Relaxed structures: B2NP

Films of B2NP with (11-20) faces were cut to different thicknesses. Each has the bulk's composition, and bare surfaces. Indices refer to the conventional cell of the ordered crystal (P3m1). The in-plane lattice was held at the bulk's, and all atoms relaxed.

The (11-20) surface of B2NP (P3m1), 4.3 Å film, relaxed in PBE (Quantum ESPRESSO):
12
Lattice="4.87 0 0 0 5.0162 0 0 0 15.8971" pbc="T T F"
P 4.189 4.254 6.178
N 1.711 2.626 6.72
B 0.277 2.691 6.666
B 2.412 3.918 6.876
P 4.228 1.608 7.949
B 2.239 1.703 7.949
B 0.172 4.872 7.949
N 1.752 4.969 7.949
B 2.412 3.918 9.021
N 1.711 2.626 9.177
B 0.277 2.691 9.232
P 4.189 4.254 9.72

The (11-20) surface of B2NP (P3m1), 5.8 Å film, relaxed in PBE (Quantum ESPRESSO):
16
Lattice="4.87 0 0 0 5.0162 0 0 0 17.3456" pbc="T T F"
P 4.161 4.183 5.948
B 0.254 2.774 6.726
B 2.422 3.969 6.812
N 1.714 2.669 6.856
N 1.716 0.112 7.325
B 2.344 1.45 7.313
B 0.201 4.971 7.528
P 4.232 1.608 7.906
P 4.232 4.116 9.439
B 0.201 2.463 9.818
N 1.716 2.62 10.02
B 2.344 3.958 10.033
N 1.714 0.161 10.49
B 2.422 1.461 10.534
B 0.254 0.266 10.62
P 4.161 1.675 11.397

The (11-20) surface of B2NP (P3m1), 7.2 Å film, relaxed in PBE (Quantum ESPRESSO):
20
Lattice="4.87 0 0 0 5.0162 0 0 0 18.7941" pbc="T T F"
P 4.181 4.262 6.124
B 0.284 2.748 6.7
N 1.711 2.681 6.902
B 2.441 3.958 6.994
B 0.177 4.929 7.827
P 4.237 1.613 7.859
B 2.254 1.69 8.011
N 1.779 4.994 7.991
B 0.177 2.412 9.397
N 1.777 2.424 9.397
P 4.266 4.131 9.397
B 2.264 4.168 9.397
B 2.254 1.69 10.784
N 1.779 4.994 10.803
P 4.237 1.613 10.935
B 0.177 4.929 10.968
B 2.441 3.958 11.8
N 1.711 2.681 11.892
B 0.284 2.748 12.094
P 4.181 4.262 12.67

The (11-20) surface of B2NP (P3m1), 8.7 Å film, relaxed in PBE (Quantum ESPRESSO):
24
Lattice="4.87 0 0 0 5.0162 0 0 0 20.2427" pbc="T T F"
P 4.177 4.263 6.092
B 0.284 2.769 6.72
N 1.711 2.694 6.954
B 2.445 3.976 7.012
B 0.181 4.943 7.783
P 4.243 1.622 7.874
N 1.776 0.003 7.981
B 2.258 1.681 8.032
P 4.261 4.132 9.323
B 0.179 2.431 9.416
N 1.782 2.446 9.48
B 2.27 4.153 9.455
B 2.27 1.645 10.787
B 0.179 4.939 10.827
N 1.782 4.954 10.763
P 4.261 1.624 10.919
B 2.258 4.189 12.21
N 1.776 2.511 12.261
P 4.243 4.13 12.369
B 0.181 2.435 12.46
B 2.445 1.468 13.231
N 1.711 0.186 13.288
B 0.284 0.261 13.523
P 4.177 1.755 14.151
